Relaxed structures from a DFT study of interstitial Mo in LiNbO3 (R3c)

They can include metastable forms and reference structures, such as a clean host or a free molecule. Learned potentials proposed many of the starting structures, and made any amorphous part.

A periodic cell (Li38MoNb38O114, charge +1, atomic moments summing to 0.9 μB), relaxed in r2SCAN:
191
Lattice="7.7065 10.3818 4.6279 12.8441 -1.4831 -4.6279 -5.1376 11.8649 -4.6279" pbc="T T T"
O 8.387 8.929 -7.676
O 6.135 10.506 -7.687
O 8.597 11.675 -7.686
Li 10.266 8.877 -6.951
Li 5.139 8.92 -6.919
Li 7.724 13.339 -6.942
Nb 2.581 10.356 -6.257
Nb 10.284 5.92 -6.246
Nb 7.717 10.373 -6.242
Nb 10.307 14.815 -6.237
O 12.166 3.028 -5.366
O 11.939 5.745 -5.369
O 4.451 7.505 -5.359
O 9.575 7.456 -5.398
O 1.574 9.016 -5.365
O 6.713 9.027 -5.361
O 11.846 8.983 -5.381
O -0.9 10.189 -5.367
O 4.246 10.215 -5.367
O 9.393 10.195 -5.372
O 1.884 11.92 -5.387
O 7.041 11.925 -5.371
O 12.157 11.896 -5.383
O 4.165 13.442 -5.385
O 9.311 13.469 -5.358
O 6.844 14.647 -5.37
O 12.003 14.655 -5.381
O 9.624 16.365 -5.365
O 11.853 17.949 -5.378
O 9.28 4.582 -5.319
O 6.8 5.763 -5.288
Li 12.845 -1.474 -4.626
Li 10.284 2.968 -4.64
Li 2.577 7.424 -4.618
Li 7.707 7.424 -4.634
Li 12.844 7.399 -4.628
Li -0.011 11.845 -4.643
Li 5.162 11.857 -4.635
Li 10.307 11.872 -4.607
Li 7.742 16.299 -4.648
Li 12.767 16.363 -4.637
Mo 15.29 14.747 -4.206
Nb 2.559 13.28 -3.978
Nb 12.976 13.316 -4.038
Nb 15.346 17.824 -3.966
Nb 10.281 0.004 -3.933
Nb 12.854 4.432 -3.916
Nb -0.021 8.888 -3.944
Nb 5.139 8.895 -3.92
Nb 10.281 8.894 -3.931
Nb -2.573 13.337 -3.93
Nb 7.719 13.334 -3.93
Nb 10.292 17.797 -3.943
Nb 7.712 4.446 -3.835
O 3.323 14.862 -3.158
O 8.605 -0.18 -3.063
O 10.973 1.544 -3.063
O 11.176 4.259 -3.054
O 3.25 5.993 -3.059
O 13.535 5.986 -3.06
O 11.275 7.522 -3.066
O -1.716 8.686 -3.086
O 8.597 8.71 -3.066
O 13.745 8.724 -3.052
O 0.673 10.419 -3.067
O 5.835 10.446 -3.053
O 16.109 10.452 -3.073
O -1.578 11.969 -3.058
O 3.561 11.968 -3.061
O 8.717 11.986 -3.063
O 0.898 13.144 -3.078
O 6.038 13.166 -3.059
O 16.25 13.262 -3.066
O -1.884 14.881 -3.053
O 8.399 14.891 -3.058
O 16.31 16.291 -3.086
O 0.91 16.388 -3.124
O 6.123 16.437 -3.056
O 11.284 16.445 -3.052
O 8.604 17.619 -3.066
O 3.48 17.706 -3.121
O 10.968 19.343 -3.055
O 5.818 1.541 -3.047
O 3.557 3.078 -3.05
O 8.697 3.065 -3.013
O 13.852 3.08 -3.042
O 6.022 4.28 -3.014
O 8.417 5.983 -3.006
O 0.979 7.531 -3.048
O 6.134 7.544 -3.045
O 3.457 8.726 -3.049
O 10.968 10.409 -3.047
O 13.87 11.962 -3.047
O 11.221 13.152 -3.005
O 13.602 14.998 -3.013
O 13.727 17.663 -3.029
Li -0.019 14.767 -2.365
Li 7.704 1.467 -2.325
Li -0.006 5.922 -2.302
Li 5.132 5.942 -2.329
Li 10.298 5.925 -2.329
Li 15.414 5.934 -2.311
Li 2.563 10.373 -2.314
Li 7.745 10.394 -2.314
Li 12.848 10.388 -2.308
Li 5.164 14.814 -2.347
Li 10.314 14.809 -2.335
Li 7.72 19.287 -2.312
Nb 2.554 16.328 -2.03
Li 15.413 14.863 -1.8
Nb 17.984 7.45 -1.65
Nb 10.346 11.944 -1.665
Nb 10.304 2.945 -1.607
Nb 0.004 2.964 -1.61
Nb 5.117 2.955 -1.605
Nb 2.54 7.41 -1.637
Nb 7.721 7.44 -1.607
Nb 12.864 7.441 -1.639
Nb -0.016 11.835 -1.627
Nb 15.405 11.849 -1.6
Nb 5.158 11.854 -1.628
Nb 7.747 16.321 -1.641
Nb 12.836 16.32 -1.575
Nb 5.122 20.751 -1.614
O 1.671 14.779 -0.858
O 6.807 2.776 -0.757
O 4.43 4.506 -0.753
O 9.621 4.504 -0.759
O 11.869 6.047 -0.753
O 6.716 6.064 -0.752
O 4.248 7.245 -0.754
O 9.404 7.261 -0.75
O 17.299 8.968 -0.755
O 1.673 11.643 -0.759
O 17.104 11.697 -0.764
O 4.459 13.403 -0.751
O 7.031 17.846 -0.757
O 1.816 17.853 -0.758
O 1.88 0.046 -0.735
O 4.135 1.585 -0.734
O 1.677 2.782 -0.732
O 1.575 6.048 -0.741
O 14.524 7.238 -0.745
O 1.887 8.942 -0.733
O 7.028 8.974 -0.745
O 12.17 8.952 -0.738
O 4.148 10.506 -0.741
O 9.278 10.55 -0.748
O 14.437 10.495 -0.726
O 19.558 10.501 -0.748
O 6.815 11.707 -0.734
O 11.976 11.667 -0.725
O 9.597 13.434 -0.734
O 14.749 13.401 -0.693
O 6.723 14.95 -0.747
O 11.857 14.951 -0.724
O 4.217 16.142 -0.749
O 9.393 16.152 -0.737
O 4.134 19.379 -0.746
O 1.685 20.594 -0.743
Li 7.726 4.444 -0.291
Li 2.607 13.222 -0.086
Li 5.165 17.806 -0.066
Li 2.56 4.438 0.004
Li 5.158 8.925 -0.014
Li 10.275 8.943 -0.025
Li 15.417 8.898 0.009
Li 7.733 13.347 -0.004
Li 12.855 13.341 -0.004
Nb 5.084 5.989 0.641
Nb 10.361 5.955 0.646
Nb 5.199 14.83 0.632
Nb 2.581 10.386 0.686
Nb 7.767 10.402 0.665
Nb 12.836 10.381 0.717
Nb 10.267 14.82 0.708
O 3.45 5.765 1.564
O 5.831 7.457 1.569
O 10.988 7.478 1.571
O 3.575 9.015 1.56
O 8.724 9.023 1.566
O 13.844 9.012 1.574
O 6.063 10.19 1.56
O 11.168 10.202 1.59
O 8.395 11.944 1.578
O 6.119 13.475 1.574
O 8.588 14.661 1.577
O 5.82 16.354 1.571
Li 7.71 7.458 2.294
Li 5.155 11.861 2.295
Li 10.271 11.858 2.315

A periodic cell (Li16MoNb16O48, charge +5, atomic moments summing to 0.9 μB), relaxed in r2SCAN:
81
Lattice="-5.1376 -8.8986 0 -10.2753 0 0 -5.1376 -2.9662 -9.2559" pbc="T T T"
Li -17.915 -7.405 -9.206
Li -12.918 -7.393 -9.225
Li -15.43 -3.063 -9.227
Mo -10.294 -8.92 -8.749
Nb -12.978 -10.542 -8.568
Nb -17.81 -10.434 -8.574
Nb -10.339 -5.777 -8.568
Nb -15.418 -5.95 -8.491
O -9.461 -10.356 -7.7
O -11.95 -8.914 -7.698
O -9.448 -7.482 -7.704
O -14.584 -10.554 -7.614
O -17.343 -8.878 -7.627
O -14.374 -7.298 -7.63
O -11.924 -6.152 -7.622
O -6.836 -6.191 -7.636
O -14.778 -4.37 -7.634
O -9.556 -4.377 -7.612
O -11.856 -2.911 -7.609
O -6.728 -2.827 -7.615
Li -15.4 -8.855 -6.935
Li -12.913 -4.475 -6.945
Li -7.671 -4.522 -6.943
Li -10.284 -8.93 -6.333
Nb -12.843 -7.42 -6.17
Nb -7.709 -7.449 -6.17
Nb -10.281 -2.983 -6.207
Nb -5.165 -2.988 -6.171
O -13.847 -8.816 -5.375
O -8.411 -5.885 -5.374
O -13.73 -3.165 -5.375
O -16.142 -10.364 -5.304
O -8.722 -8.769 -5.251
O -16.32 -7.64 -5.318
O -13.514 -5.892 -5.308
O -11.236 -4.372 -5.308
O -6.153 -4.339 -5.314
O -8.607 -3.123 -5.3
O -10.928 -10.356 -5.244
O -11.198 -7.647 -5.244
Li -15.422 -5.959 -5.117
Li -12.808 -10.331 -4.616
Li -10.244 -6.02 -4.613
Li -2.653 -1.501 -4.621
Nb -15.462 -9.028 -3.955
Nb -12.729 -4.446 -3.964
Nb -7.783 -4.38 -3.953
Nb -10.279 -8.914 -3.767
O -14.638 -7.409 -3.078
O -6.793 -5.896 -3.069
O -4.267 -4.542 -3.076
O -6.768 -9.08 -2.961
O -11.897 -5.792 -2.963
O -9.412 -4.651 -3.008
O -7.043 -2.982 -2.96
O -12.15 -2.906 -3.009
O -9.284 -1.404 -3.002
O -11.969 -9.127 -2.945
O -9.612 -7.357 -2.94
O -4.128 -1.38 -2.939
Li -12.772 -7.453 -2.335
Li -7.759 -7.49 -2.311
Li -5.172 -2.909 -2.322
Nb -5.131 -5.946 -2.159
Li -10.281 -2.989 -2.228
Nb -10.226 -5.873 -1.581
Nb -2.541 -1.594 -1.583
Nb -7.81 -1.49 -1.58
O -8.37 -8.852 -0.695
O -11.298 -7.299 -0.698
O -10.959 -4.395 -0.679
O -8.728 -2.867 -0.68
O -11.172 -1.7 -0.672
O -6.045 -1.709 -0.692
O -13.553 -8.87 -0.633
O -6.076 -7.231 -0.637
O -13.854 -6.123 -0.646
O -8.604 -6.117 -0.637
O -5.79 -4.509 -0.64
O -3.559 -2.879 -0.64
Li -10.287 -8.918 -0.151

A periodic cell (Li16MoNb16O48, charge +6), relaxed in r2SCAN:
81
Lattice="-5.1376 -8.8986 0 -10.2753 0 0 -5.1376 -2.9662 -9.2559" pbc="T T T"
Li -5.147 -3.001 -9.224
Nb -15.58 -5.819 -8.876
Nb -18.054 -10.655 -8.682
Nb -12.672 -10.414 -8.673
Nb -10.29 -5.964 -8.594
O -9.378 -10.68 -7.658
O -9.272 -7.347 -7.677
O -11.991 -6.163 -7.653
O -6.765 -6.218 -7.664
O -9.605 -4.408 -7.667
O -14.619 -10.408 -7.638
O -17.074 -8.958 -7.602
O -12.237 -8.885 -7.635
O -14.615 -7.509 -7.612
O -14.813 -4.561 -7.639
O -11.834 -2.896 -7.643
O -6.751 -2.88 -7.643
Li -10.268 -9.034 -6.974
Li -12.944 -4.477 -6.977
Li -7.683 -4.48 -6.989
Mo -15.41 -8.969 -6.878
Li -15.48 -5.925 -6.297
Nb -12.717 -7.364 -6.244
Nb -7.883 -7.411 -6.247
Nb -10.279 -3.199 -6.218
Nb -5.156 -3.013 -6.203
O -16.04 -10.301 -5.461
O -13.962 -8.816 -5.465
O -16.273 -7.688 -5.463
O -10.975 -10.369 -5.353
O -8.713 -8.841 -5.369
O -13.67 -5.982 -5.355
O -6.106 -4.471 -5.356
O -13.751 -3.242 -5.353
O -11.159 -7.611 -5.304
O -8.433 -5.924 -5.317
O -11.287 -4.448 -5.314
O -8.618 -3.208 -5.35
Li -12.858 -1.547 -4.724
Li -7.739 -1.544 -4.721
Li -10.285 -5.987 -4.483
Li -5.118 -5.979 -4.21
Nb -10.324 -8.958 -3.913
Nb -12.862 -4.482 -3.893
Nb -7.688 -4.535 -3.902
Nb -15.432 -8.94 -3.785
O -6.87 -9.098 -3.054
O -11.869 -5.856 -3.05
O -11.988 -9.149 -3.04
O -14.726 -7.413 -2.965
O -9.627 -7.434 -3.032
O -6.693 -5.856 -2.987
O -9.359 -4.724 -3.044
O -4.259 -4.703 -2.962
O -7.014 -2.958 -3.038
O -12.197 -2.95 -3.042
O -9.323 -1.448 -3.033
O -4.189 -1.447 -3.032
Li -10.312 -3.095 -2.54
Li -12.805 -7.472 -2.403
Li -7.744 -7.41 -2.397
Li -5.156 -3.046 -2.374
Nb -7.688 -1.642 -1.675
Nb -2.734 -1.48 -1.677
Nb -10.289 -6.018 -1.619
Nb -5.065 -5.914 -1.541
O -10.992 -4.438 -0.773
O -11.212 -1.595 -0.788
O -13.568 -8.955 -0.716
O -8.442 -8.891 -0.671
O -11.306 -7.353 -0.72
O -6.094 -7.364 -0.693
O -8.629 -6.191 -0.713
O -5.845 -4.436 -0.662
O -8.699 -2.938 -0.705
O -3.585 -2.873 -0.694
O -6.06 -1.73 -0.7
O -13.737 -6.136 -0.596
Li -12.852 -4.475 -0.057
Li -7.73 -4.538 -0.08
Li -5.179 -0.054 -0.061

A periodic cell (Li16MoNb16O48, charge +6), relaxed in HSE06:
81
Lattice="-5.1376 -8.8986 0 -10.2753 0 0 -5.1376 -2.9662 -9.2559" pbc="T T T"
Li -7.654 -7.4 -9.135
Li -10.256 -2.92 -8.839
Nb -17.949 -10.38 -8.51
Nb -15.333 -5.949 -8.529
Nb -10.201 -5.872 -8.524
Nb -12.79 -10.374 -8.415
O -9.283 -10.609 -7.657
O -17.302 -8.85 -7.678
O -9.207 -7.182 -7.669
O -11.868 -6.122 -7.652
O -6.691 -6.147 -7.659
O -6.661 -2.832 -7.664
O -14.434 -10.567 -7.59
O -12.116 -8.854 -7.644
O -14.33 -7.233 -7.649
O -14.691 -4.4 -7.644
O -9.612 -4.37 -7.616
O -11.771 -2.77 -7.575
Li -10.144 -8.87 -7.196
Li -15.384 -8.834 -7.065
Li -7.695 -4.49 -7.058
Li -12.765 -4.428 -7.031
Nb -12.702 -7.309 -6.291
Nb -5.063 -3.124 -6.29
Nb -7.627 -7.381 -6.241
Nb -10.331 -2.901 -6.167
O -10.937 -10.4 -5.396
O -8.662 -8.731 -5.392
O -8.268 -5.877 -5.351
O -13.741 -8.705 -5.337
O -16.279 -7.634 -5.346
O -11.126 -7.589 -5.322
O -13.393 -5.876 -5.321
O -11.235 -4.261 -5.28
O -6.074 -4.307 -5.296
O -13.747 -3.198 -5.309
O -8.598 -3.127 -5.299
O -16.027 -10.326 -5.222
Li -10.195 -5.903 -4.751
Li -17.955 -10.377 -4.725
Li -15.341 -5.942 -4.728
Li -12.814 -10.374 -4.629
Nb -10.276 -9.115 -4.242
Nb -15.126 -8.806 -4.06
Nb -12.799 -4.443 -3.952
Nb -7.784 -4.287 -4.038
O -11.72 -9.085 -3.018
O -6.817 -8.819 -2.955
O -9.296 -7.424 -2.956
O -14.727 -7.333 -3.025
O -6.809 -5.962 -2.984
O -11.764 -5.756 -3.006
O -9.282 -4.696 -3.021
O -4.18 -4.679 -3.03
O -12.178 -2.879 -3.041
O -7.031 -2.947 -3.017
O -9.177 -1.236 -3.027
O -4.079 -1.242 -3.041
Li -12.759 -7.486 -2.375
Li -10.161 -2.88 -2.364
Li -5.137 -2.942 -2.388
Mo -7.639 -7.381 -2.247
Li -10.25 -8.972 -1.683
Nb -10.365 -5.853 -1.612
Nb -4.939 -5.82 -1.596
Nb -2.489 -1.628 -1.62
Nb -7.66 -1.467 -1.573
O -8.286 -8.775 -0.839
O -6.187 -7.228 -0.832
O -8.523 -6.225 -0.829
O -13.387 -8.82 -0.722
O -11.114 -7.314 -0.739
O -13.685 -6.114 -0.673
O -10.878 -4.409 -0.66
O -5.705 -4.396 -0.726
O -8.659 -2.773 -0.715
O -3.507 -2.791 -0.682
O -11.157 -1.685 -0.733
O -5.965 -1.605 -0.723
Li -15.348 -8.895 -0.114
Li -7.626 -4.433 -0.109

A periodic cell (Li16MoNb16O48, charge +5, net moment 1 μB), relaxed in HSE06:
81
Lattice="-5.1376 -8.8986 0 -10.2753 0 0 -5.1376 -2.9662 -9.2559" pbc="T T T"
Nb -15.531 -5.879 -8.807
Nb -18.054 -10.661 -8.674
Nb -12.729 -10.386 -8.591
Nb -10.277 -5.957 -8.577
O -9.251 -7.277 -7.657
O -6.741 -6.238 -7.662
O -9.639 -4.425 -7.657
O -11.831 -2.856 -7.661
O -9.328 -10.702 -7.639
O -14.546 -10.469 -7.635
O -17.111 -8.969 -7.565
O -12.225 -8.897 -7.629
O -14.53 -7.408 -7.611
O -11.936 -6.182 -7.629
O -14.846 -4.571 -7.632
O -6.726 -2.823 -7.64
Li -10.256 -9.016 -6.972
Li -12.913 -4.451 -6.969
Li -7.664 -4.465 -7.027
Mo -15.461 -8.964 -6.848
Nb -12.769 -7.345 -6.27
Li -15.457 -5.938 -6.285
Nb -7.867 -7.384 -6.229
Nb -10.251 -3.16 -6.229
Nb -5.152 -3.012 -6.191
O -13.996 -8.768 -5.465
O -16.009 -10.335 -5.441
O -8.732 -8.764 -5.361
O -16.312 -7.639 -5.44
O -10.92 -10.4 -5.327
O -11.263 -7.668 -5.291
O -13.609 -5.967 -5.341
O -8.391 -5.927 -5.3
O -6.112 -4.418 -5.35
O -11.293 -4.342 -5.317
O -13.792 -3.259 -5.334
O -8.643 -3.233 -5.334
Li -12.874 -1.538 -4.715
Li -7.735 -1.524 -4.734
Li -10.312 -5.971 -4.515
Li -5.129 -5.959 -4.189
Nb -10.318 -8.945 -3.9
Nb -12.866 -4.475 -3.875
Nb -7.698 -4.519 -3.881
Nb -15.426 -8.929 -3.793
O -11.853 -5.798 -3.051
O -11.943 -9.178 -3.02
O -6.814 -9.13 -3.03
O -14.777 -7.424 -2.951
O -9.676 -7.437 -3.027
O -6.691 -5.792 -2.977
O -9.327 -4.736 -3.031
O -12.242 -2.963 -3.031
O -7.06 -2.967 -3.011
O -9.307 -1.375 -3.023
O -4.161 -1.368 -3.011
O -4.215 -4.736 -2.937
Li -10.312 -3.064 -2.517
Li -12.801 -7.452 -2.436
Li -7.727 -7.407 -2.357
Li -5.135 -3.039 -2.383
Nb -7.675 -1.624 -1.657
Nb -10.288 -6.012 -1.601
Nb -2.702 -1.478 -1.645
Nb -5.094 -5.927 -1.504
O -10.95 -4.461 -0.755
O -13.528 -8.954 -0.697
O -8.374 -8.91 -0.677
O -11.325 -7.299 -0.724
O -6.155 -7.291 -0.678
O -8.669 -6.21 -0.707
O -8.71 -2.876 -0.722
O -3.614 -2.819 -0.693
O -6.1 -1.75 -0.679
O -11.242 -1.704 -0.741
O -13.788 -6.164 -0.58
O -5.796 -4.441 -0.643
Li -10.29 -8.912 -0.059
Li -12.852 -4.46 -0.086
Li -7.751 -4.521 -0.069
Li -0.058 -0.043 -0.002

A periodic cell (Li16MoNb16O48, charge +4, net moment 2 μB), relaxed in HSE06:
81
Lattice="-5.1376 -8.8986 0 -10.2753 0 0 -5.1376 -2.9662 -9.2559" pbc="T T T"
Li -17.936 -7.418 -9.185
Li -10.225 -2.933 -8.835
Nb -17.924 -10.387 -8.52
Nb -15.341 -5.927 -8.536
Nb -10.212 -5.885 -8.526
Nb -12.795 -10.363 -8.44
O -9.289 -10.604 -7.68
O -12.126 -8.851 -7.653
O -17.298 -8.846 -7.694
O -14.339 -7.23 -7.662
O -9.211 -7.195 -7.678
O -11.866 -6.129 -7.661
O -6.701 -6.137 -7.669
O -6.662 -2.804 -7.672
O -14.432 -10.575 -7.598
O -14.701 -4.396 -7.648
O -9.601 -4.382 -7.622
O -11.772 -2.768 -7.592
Li -10.156 -8.877 -7.176
Li -15.38 -8.852 -7.015
Li -7.674 -4.456 -6.97
Li -12.754 -4.422 -7.021
Nb -12.759 -7.331 -6.265
Nb -5.05 -3.054 -6.276
Nb -7.619 -7.375 -6.243
Nb -10.251 -2.937 -6.142
O -10.891 -10.354 -5.389
O -13.768 -8.703 -5.358
O -8.648 -8.724 -5.398
O -16.274 -7.63 -5.363
O -8.267 -5.882 -5.356
O -16.003 -10.343 -5.26
O -11.147 -7.573 -5.337
O -13.426 -5.874 -5.331
O -11.236 -4.284 -5.297
O -6.076 -4.266 -5.342
O -13.732 -3.175 -5.319
O -8.587 -3.175 -5.302
Li -17.923 -10.341 -4.696
Li -15.381 -5.925 -4.69
Li -10.172 -5.915 -4.686
Li -7.658 -1.509 -4.647
Nb -10.252 -9.013 -4.184
Nb -15.192 -8.832 -4
Nb -12.781 -4.441 -3.956
Nb -7.687 -4.396 -3.933
O -6.687 -5.819 -3.053
O -11.744 -9.095 -3.014
O -6.717 -8.972 -3.025
O -9.479 -7.422 -2.975
O -14.702 -7.348 -3.032
O -11.791 -5.755 -3.006
O -9.293 -4.678 -3.032
O -4.165 -4.647 -3.036
O -12.158 -2.905 -3.036
O -7.015 -2.932 -3.019
O -9.165 -1.262 -3.035
O -4.074 -1.239 -3.049
Li -10.159 -2.92 -2.372
Li -5.105 -2.911 -2.383
Li -12.781 -7.459 -2.347
Mo -7.65 -7.475 -2.218
Li -10.265 -8.923 -1.672
Nb -10.328 -5.882 -1.627
Nb -4.996 -5.803 -1.64
Nb -2.487 -1.605 -1.63
Nb -7.657 -1.469 -1.584
O -8.364 -8.848 -0.798
O -6.187 -7.227 -0.827
O -8.547 -6.185 -0.814
O -13.4 -8.835 -0.727
O -11.157 -7.306 -0.73
O -13.738 -6.134 -0.697
O -10.859 -4.41 -0.686
O -5.722 -4.382 -0.722
O -8.658 -2.776 -0.72
O -3.515 -2.804 -0.715
O -11.158 -1.678 -0.722
O -5.966 -1.599 -0.728
Li -15.347 -8.867 -0.086
Li -7.647 -4.432 -0.082

A periodic cell (Li16MoNb16O48, charge +3, net moment 3 μB), relaxed in HSE06:
81
Lattice="-5.1376 -8.8986 0 -10.2753 0 0 -5.1376 -2.9662 -9.2559" pbc="T T T"
Nb -15.479 -5.905 -8.784
Nb -18.004 -10.509 -8.564
Nb -12.805 -10.422 -8.556
Nb -10.296 -5.956 -8.563
O -9.357 -10.696 -7.659
O -14.512 -10.608 -7.66
O -17.33 -8.943 -7.66
O -12.245 -8.886 -7.657
O -6.73 -6.221 -7.666
O -11.847 -2.866 -7.663
O -14.489 -7.26 -7.642
O -9.282 -7.279 -7.649
O -11.921 -6.174 -7.625
O -14.845 -4.527 -7.641
O -9.643 -4.447 -7.649
O -6.734 -2.834 -7.637
Li -10.291 -8.988 -6.981
Li -12.897 -4.468 -6.979
Li -7.687 -4.501 -6.991
Mo -15.422 -8.931 -6.784
Nb -12.798 -7.397 -6.253
Nb -7.826 -7.428 -6.265
Li -15.443 -5.917 -6.287
Nb -10.27 -3.115 -6.23
Nb -5.148 -3.003 -6.213
O -16.072 -10.37 -5.392
O -13.871 -8.796 -5.384
O -16.302 -7.598 -5.4
O -6.107 -4.404 -5.358
O -10.917 -10.39 -5.341
O -8.72 -8.768 -5.346
O -11.233 -7.659 -5.319
O -13.605 -5.964 -5.346
O -8.356 -5.935 -5.345
O -11.301 -4.345 -5.331
O -13.796 -3.25 -5.343
O -8.656 -3.237 -5.333
Li -12.863 -1.545 -4.678
Li -7.709 -1.543 -4.674
Li -10.287 -5.966 -4.574
Li -5.141 -6.004 -4.199
Nb -10.298 -8.944 -3.91
Nb -12.877 -4.494 -3.889
Nb -7.697 -4.504 -3.893
Nb -15.425 -8.946 -3.817
O -9.338 -4.741 -3.05
O -11.933 -9.176 -3.037
O -6.807 -9.14 -3.034
O -14.789 -7.435 -2.96
O -9.667 -7.434 -3.029
O -11.866 -5.809 -3.049
O -6.704 -5.803 -2.988
O -4.225 -4.735 -2.97
O -12.244 -2.975 -3.039
O -7.077 -2.972 -3.035
O -9.309 -1.38 -3.009
O -4.157 -1.363 -3.019
Li -10.306 -3.068 -2.505
Li -12.832 -7.46 -2.353
Li -5.162 -3.035 -2.369
Li -7.724 -7.434 -2.334
Nb -10.288 -6.011 -1.607
Nb -7.691 -1.536 -1.616
Nb -2.669 -1.51 -1.627
Nb -5.142 -5.951 -1.51
O -10.945 -4.453 -0.773
O -11.233 -1.703 -0.756
O -13.487 -8.925 -0.716
O -8.366 -8.913 -0.702
O -11.312 -7.297 -0.728
O -6.166 -7.293 -0.679
O -8.673 -6.204 -0.709
O -5.807 -4.44 -0.66
O -8.696 -2.864 -0.732
O -3.591 -2.837 -0.697
O -6.08 -1.744 -0.696
O -13.806 -6.182 -0.646
Li -12.837 -4.51 -0.044
Li -7.746 -4.52 -0.042
Li -5.159 -0.024 -0.034
Li -0.019 -0.019 -0.016

A periodic cell (Li16MoNb16O48, charge +2, net moment 2 μB), relaxed in HSE06:
81
Lattice="-5.1376 -8.8986 0 -10.2753 0 0 -5.1376 -2.9662 -9.2559" pbc="T T T"
Nb -17.901 -10.377 -8.579
Nb -12.873 -10.342 -8.576
Nb -15.42 -6.001 -8.574
Nb -10.263 -5.94 -8.436
O -14.485 -10.614 -7.664
O -9.331 -10.544 -7.722
O -17.33 -8.857 -7.659
O -14.396 -7.269 -7.661
O -6.746 -6.164 -7.657
O -14.71 -4.456 -7.716
O -11.841 -2.786 -7.65
O -6.754 -2.842 -7.72
O -12.212 -8.888 -7.649
O -9.264 -7.267 -7.608
O -11.914 -6.158 -7.613
O -9.619 -4.418 -7.602
Li -10.274 -8.883 -6.976
Li -12.798 -4.462 -6.979
Li -7.708 -4.493 -6.986
Li -15.402 -8.909 -6.932
Nb -5.128 -2.972 -6.605
Nb -7.688 -7.468 -6.22
Nb -12.878 -7.413 -6.22
Nb -10.234 -2.942 -6.22
O -10.943 -10.336 -5.365
O -6.13 -4.338 -5.361
O -13.737 -3.163 -5.359
O -16.025 -10.342 -5.34
O -8.693 -8.75 -5.329
O -13.856 -8.729 -5.338
O -16.342 -7.654 -5.329
O -11.207 -7.631 -5.33
O -13.486 -5.908 -5.327
O -8.337 -5.91 -5.34
O -11.265 -4.287 -5.339
O -8.631 -3.171 -5.315
Li -17.909 -10.354 -4.678
Li -12.899 -10.348 -4.671
Li -15.398 -6.016 -4.671
Li -10.26 -5.934 -4.69
Mo -5.136 -2.981 -4.165
Nb -10.328 -8.848 -3.959
Nb -7.711 -4.546 -3.961
Nb -12.749 -4.434 -3.961
Nb -15.404 -8.906 -3.891
O -4.258 -4.575 -3.062
O -4.196 -1.429 -3.055
O -6.775 -9.15 -3.033
O -11.903 -9.122 -3.024
O -14.786 -7.37 -3.028
O -9.635 -7.399 -3.024
O -11.841 -5.767 -3.027
O -6.711 -5.775 -3.014
O -9.333 -4.685 -3.037
O -12.195 -2.948 -3.018
O -6.945 -2.944 -3.047
O -9.246 -1.317 -3.027
Li -7.692 -7.459 -2.338
Li -12.855 -7.417 -2.341
Li -10.237 -2.958 -2.346
Li -5.139 -2.968 -1.767
Nb -10.265 -5.936 -1.627
Nb -5.129 -5.931 -1.585
Nb -7.692 -1.494 -1.585
Nb -2.569 -1.496 -1.587
O -8.351 -8.867 -0.759
O -8.698 -2.821 -0.758
O -13.459 -8.869 -0.728
O -11.271 -7.249 -0.725
O -6.141 -7.242 -0.729
O -8.64 -6.157 -0.713
O -13.763 -6.14 -0.747
O -10.898 -4.426 -0.722
O -5.747 -4.422 -0.658
O -3.575 -2.788 -0.658
O -11.213 -1.72 -0.724
O -6.079 -1.717 -0.648
Li -15.404 -8.908 -0.306
Li -2.584 -4.452 -0.026
Li -7.68 -4.433 -0.031
Li -5.115 -0.027 -0.04

A periodic cell (Li16MoNb16O48, charge +1, net moment 1 μB), relaxed in HSE06:
81
Lattice="-5.1376 -8.8986 0 -10.2753 0 0 -5.1376 -2.9662 -9.2559" pbc="T T T"
Nb -17.815 -10.349 -8.633
Nb -12.899 -10.334 -8.584
Nb -15.434 -5.99 -8.567
Nb -10.274 -5.924 -8.438
O -14.734 -4.415 -7.767
O -14.489 -10.605 -7.653
O -9.303 -10.516 -7.692
O -12.223 -8.875 -7.661
O -17.324 -8.842 -7.656
O -14.407 -7.251 -7.654
O -6.769 -6.163 -7.673
O -6.757 -2.833 -7.73
O -9.274 -7.262 -7.624
O -11.921 -6.142 -7.608
O -9.614 -4.415 -7.601
O -11.823 -2.781 -7.641
Li -10.256 -8.866 -6.966
Li -7.688 -4.489 -6.988
Li -12.822 -4.441 -7.001
Li -15.427 -8.895 -6.903
Nb -5.118 -2.9 -6.63
Nb -12.873 -7.426 -6.219
Nb -7.716 -7.45 -6.209
Nb -10.239 -2.952 -6.207
O -6.055 -4.448 -5.462
O -11.028 -10.343 -5.356
O -8.329 -5.916 -5.354
O -13.778 -3.207 -5.355
O -16.035 -10.354 -5.329
O -8.728 -8.758 -5.345
O -13.873 -8.727 -5.337
O -16.351 -7.667 -5.333
O -11.212 -7.636 -5.343
O -13.486 -5.924 -5.324
O -11.261 -4.285 -5.33
O -8.608 -3.172 -5.327
Li -17.962 -10.362 -4.704
Li -15.371 -6.072 -4.681
Li -10.227 -5.894 -4.675
Li -12.921 -10.34 -4.638
Mo -5.258 -3.06 -4.191
Nb -7.522 -4.473 -4.036
Nb -12.798 -4.427 -3.971
Nb -15.431 -8.897 -3.887
Nb -10.354 -8.866 -3.942
O -4.281 -4.598 -3.059
O -4.247 -1.466 -3.087
O -11.932 -9.063 -3.005
O -6.815 -9.144 -3.043
O -14.798 -7.369 -3.029
O -9.645 -7.418 -3.027
O -6.708 -5.784 -3.004
O -11.85 -5.749 -3.039
O -9.321 -4.678 -2.977
O -12.217 -2.947 -3.028
O -6.979 -2.803 -3.005
O -9.285 -1.301 -3.009
Li -12.84 -7.383 -2.31
Li -7.715 -7.424 -2.34
Li -10.221 -2.949 -2.35
Li -5.19 -2.915 -1.774
Nb -10.207 -5.811 -1.729
Nb -5.151 -5.924 -1.573
Nb -7.716 -1.476 -1.57
Nb -2.587 -1.495 -1.603
O -8.374 -8.87 -0.76
O -8.721 -2.809 -0.75
O -13.487 -8.837 -0.72
O -11.297 -7.221 -0.727
O -6.149 -7.248 -0.721
O -8.646 -6.169 -0.714
O -13.784 -6.109 -0.742
O -10.917 -4.403 -0.714
O -5.777 -4.401 -0.667
O -3.606 -2.781 -0.676
O -11.247 -1.71 -0.735
O -6.099 -1.685 -0.619
Li -15.414 -8.9 -0.259
Li -10.269 -8.883 -0.051
Li -7.699 -4.429 -0.041
Li -2.592 -4.434 -0.004
